Tetragonal HgZnSi2P4 from first principles

HgZnSi2P4 was built from CdZnSi2P4 (I-4) by replacing Cd by Hg.

The geometry is from r2SCAN (our DFT code, 500 eV cutoff) under symmetry constraints. Single-point runs followed with the hybrid HSE06 (VASP).

Computing times, on virtual CPUs of a shared AMD EPYC server
Method | k-points | One run
r2SCAN (our DFT code) | 6×6×6 | 45 s on 1 CPU
r2SCAN+D3(BJ) (our DFT code) | 6×6×6 | 37 s on 1 CPU
HSE06 (VASP) | 3×3×3 | not given
DD-r2SCANH+SOC (our DFT code) | 3×3×3 | 2.5 min on 2 CPUs
One run is the wall time to compute the 8-atom cell from scratch, at fixed geometry with those k-points, plus any analysis of its bands, orbitals and charges, which differs between methods. One run of DD-r2SCANH+SOC (our DFT code) leaves out the run for its permittivity.

Spin-orbit coupling is left out of the properties listed below, though the crystal holds Hg. The formation energy's elemental references include orthorhombic P. For the thermal conductivity, force constants were fitted to randomly displaced supercells, with k-meshes of their own, for the phonons' Boltzmann equation with three-phonon, four-phonon and isotope scattering. The crystal is perfect, ordered and at its 0 K volume, and conduction and scattering by electrons are left out. With r2SCAN or PBEsol, half of about 90 measured crystals came within a fifth and nine in ten within a factor of 2, not counting the softest and most anharmonic, for which no value is given. A random alloy can conduct several times less than an ordered one, and tens of times less if its masses differ widely. A learned potential lacks long-range dipole forces, and is typically 10 to 25% from DFT.

Band gap (eV): r2SCAN gives 1.79, HSE06 gives 2.25
Formation energy (eV/atom): r2SCAN gives −0.255
Volume per atom (Å³): r2SCAN gives 20.00
Mean lattice thermal conductivity at 300 K (W/(m K)): r2SCAN gives 9.1

In r2SCAN the gap is indirect; the valence edge is mainly P p.

At 0 K, r2SCAN finds no imaginary vibration at the zone centre.

The crystal is tetragonal (I-4). Its primitive cell in fractional coordinates:
a, b, c = 6.557, 6.557, 6.557 Å; α, β, γ = 130.33°, 130.33°, 72.89°
Si 0.5 0.5 0
Si 0.75 0.25 0.5
P 0.411 0.8685 0.0188
P 0.1315 0.1503 0.5425
P 0.8497 0.3923 0.9812
P 0.6077 0.589 0.4575
Zn 0.25 0.75 0.5
Hg 0 0 0